Relaxed structures: Ti

A uniaxial stress strained pure Ti along [11-20]. Positive strain is tensile. The atoms and the rest of the lattice relaxed, so that the only stress is the imposed one.

Ti (P6/mmm), -0.5% uniaxial strain along [11-20], relaxed in PBE:
{"group": "Cmmm", "cell": {"a": 4.557, "b": 7.948, "c": 2.834}, "sites": [["Ti", "2a", 0, 0, 0], ["Ti", "4j", 0, 0.3333, 0.5]]}

Ti (P6/mmm), +0.5% uniaxial strain along [11-20], relaxed in PBE:
{"group": "Cmmm", "cell": {"a": 4.603, "b": 7.918, "c": 2.83}, "sites": [["Ti", "2a", 0, 0, 0], ["Ti", "4j", 0, 0.3334, 0.5]]}

Ti (P6/mmm), +1% uniaxial strain along [11-20], relaxed in PBE:
{"group": "Cmmm", "cell": {"a": 4.626, "b": 7.903, "c": 2.828}, "sites": [["Ti", "2a", 0, 0, 0], ["Ti", "4j", 0, 0.3335, 0.5]]}

Ti (P6/mmm), +1% uniaxial strain along [11-20], relaxed in r2SCAN:
{"group": "Cmmm", "cell": {"a": 4.613, "b": 7.884, "c": 2.821}, "sites": [["Ti", "2a", 0, 0, 0], ["Ti", "4j", 0, 0.3336, 0.5]]}

Ti (P6/mmm), +1% uniaxial strain along [11-20], other dimensions held, relaxed in PBE:
{"group": "Cmmm", "cell": {"a": 4.626, "b": 7.933, "c": 2.832}, "sites": [["Ti", "2a", 0, 0, 0], ["Ti", "4j", 0, 0.3334, 0.5]]}
